Relaxed structures: Pd8AuIn2

Films of Pd8AuIn2 with (001) faces were cut to different thicknesses. Each has the bulk's composition, and bare surfaces. Indices refer to the conventional cell of the ordered crystal (C2/m). The in-plane lattice was held at the bulk's, and all atoms relaxed.

Pd8AuIn2 (C2/m), relaxed in PBEsol:
{"group": "C2/m", "cell": {"a": 14.064, "b": 4.044, "c": 6.321, "beta": 107.37}, "sites": [["Au", "2a", 0, 0, 0], ["In", "4i", 0.2216, 0.5, 0.6566], ["Pd", "4i", 0.0405, 0.5, 0.7255], ["Pd", "4i", 0.0935, 0, 0.456], ["Pd", "4i", 0.1411, 0.5, 0.1901], ["Pd", "4i", 0.1771, 0, 0.9095]]}

The (001) surface of Pd8AuIn2 (C2/m), 6.0 Å film, relaxed in r2SCAN:
11
Lattice="4.0892 0 0 -2.0446 7.0763 0 0 0 18.5026" pbc="T T F"
Pd 2.045 4.596 6.645
In 2.045 1.953 7.252
Pd 0 6.251 7.55
Pd 0 3.518 8.189
Pd 0 0.746 8.545
Au 2.045 5.178 9.251
Pd 2.045 2.533 9.958
Pd 0 6.837 10.313
Pd 0 4.104 10.952
In 0 1.326 11.25
Pd 2.045 5.759 11.858

The (001) surface of Pd8AuIn2 (C2/m), 6.0 Å film, relaxed in PBEsol:
11
Lattice="4.0443 0 0 -2.0221 7.0318 0 0 0 18.5026" pbc="T T F"
Pd 2.022 4.588 6.664
In 2.022 1.935 7.236
Pd 0 6.208 7.577
Pd 0 3.502 8.189
Pd 0 0.746 8.569
Au 2.022 5.145 9.251
Pd 2.022 2.513 9.934
Pd 0 6.788 10.313
Pd 0 4.083 10.926
In 0 1.324 11.267
Pd 2.022 5.703 11.838

The (001) surface of Pd8AuIn2 (C2/m), 12.1 Å film, relaxed in r2SCAN:
22
Lattice="4.0892 0 0 -2.0446 7.0763 0 0 0 24.5355" pbc="T T F"
Pd 2.045 4.591 6.669
In 2.045 1.911 7.104
Pd 0 6.267 7.596
Pd 0 3.523 8.126
Pd 0 0.78 8.56
Au 2.045 5.215 9.3
Pd 2.045 2.505 9.757
Pd 0 6.848 10.407
Pd 0 4.079 10.91
In 0 1.382 11.266
Pd 2.045 5.663 12.032
Pd 2.045 2.794 12.504
In 0 7.074 13.269
Pd 0 4.377 13.626
Pd 0 1.609 14.129
Pd 2.045 5.951 14.778
Au 2.045 3.242 15.235
Pd 2.045 0.6 15.976
Pd 0 4.933 16.41
Pd 0 2.189 16.939
In 2.045 6.545 17.431
Pd 2.045 3.866 17.866

The (001) surface of Pd8AuIn2 (C2/m), 12.1 Å film, relaxed in PBEsol:
22
Lattice="4.0443 0 0 -2.0221 7.0318 0 0 0 24.5355" pbc="T T F"
Pd 2.022 4.589 6.716
In 2.022 1.901 7.119
Pd 0 6.218 7.638
Pd 0 3.505 8.158
Pd 0 0.772 8.587
Au 2.022 5.176 9.326
Pd 2.022 2.483 9.771
Pd 0 6.789 10.408
Pd 0 4.047 10.918
In 0 1.362 11.28
Pd 2.022 5.61 12.035
Pd 2.022 2.794 12.501
In 2.022 0.009 13.255
Pd 0 4.356 13.618
Pd 0 1.614 14.128
Pd 2.022 5.921 14.765
Au 2.022 3.227 15.209
Pd 2.022 0.6 15.949
Pd 0 4.898 16.378
Pd 0 2.186 16.897
In 2.022 6.502 17.416
Pd 2.022 3.815 17.819

The (001) surface of Pd8AuIn2 (C2/m), 18.1 Å film, relaxed in r2SCAN:
33
Lattice="4.0892 0 0 -2.0446 7.0763 0 0 0 30.5685" pbc="T T F"
Pd 2.045 4.588 6.643
In 2.045 1.917 7.094
Pd 0 6.264 7.571
Pd 0 3.527 8.114
Pd 0 0.778 8.536
Au 2.045 5.211 9.276
Pd 2.045 2.506 9.752
Pd 0 6.841 10.374
Pd 0 4.077 10.911
In 0 1.384 11.235
Pd 2.045 5.644 12.009
Pd 2.045 2.792 12.512
In 0 7.052 13.19
Pd 0 4.367 13.644
Pd 0 1.618 14.093
Pd 2.045 5.956 14.752
Au 2.045 3.279 15.284
Pd 2.045 0.601 15.817
Pd 0 4.94 16.475
Pd 0 2.191 16.925
In 2.045 6.582 17.378
Pd 2.045 3.766 18.056
Pd 2.045 0.913 18.559
In 0 5.174 19.334
Pd 0 2.481 19.657
Pd 2.045 6.794 20.195
Pd 2.045 4.052 20.817
Au 2.045 1.347 21.292
Pd 0 5.78 22.033
Pd 0 3.031 22.454
Pd 0 0.294 22.997
In 2.045 4.64 23.474
Pd 2.045 1.97 23.925

The (001) surface of Pd8AuIn2 (C2/m), 18.1 Å film, relaxed in PBEsol:
33
Lattice="4.0443 0 0 -2.0221 7.0318 0 0 0 30.5685" pbc="T T F"
Pd 2.022 4.616 6.705
In 2.022 1.937 7.127
Pd 0 6.245 7.627
Pd 0 3.538 8.162
Pd 0 0.797 8.582
Au 2.022 5.197 9.318
Pd 2.022 2.507 9.783
Pd 0 6.805 10.394
Pd 0 4.064 10.934
In 0 1.383 11.272
Pd 2.022 5.606 12.028
Pd 2.022 2.801 12.531
In 0 7.029 13.197
Pd 0 4.348 13.65
Pd 0 1.628 14.119
Pd 2.022 5.924 14.75
Au 2.022 3.258 15.284
Pd 2.022 0.593 15.818
Pd 0 4.889 16.449
Pd 0 2.168 16.918
In 2.022 6.52 17.371
Pd 2.022 3.716 18.037
Pd 2.022 0.911 18.54
In 0 5.134 19.297
Pd 0 2.452 19.634
Pd 2.022 6.743 20.174
Pd 2.022 4.009 20.785
Au 2.022 1.319 21.25
Pd 0 5.719 21.987
Pd 0 2.979 22.406
Pd 0 0.272 22.941
In 2.022 4.579 23.441
Pd 2.022 1.9 23.864
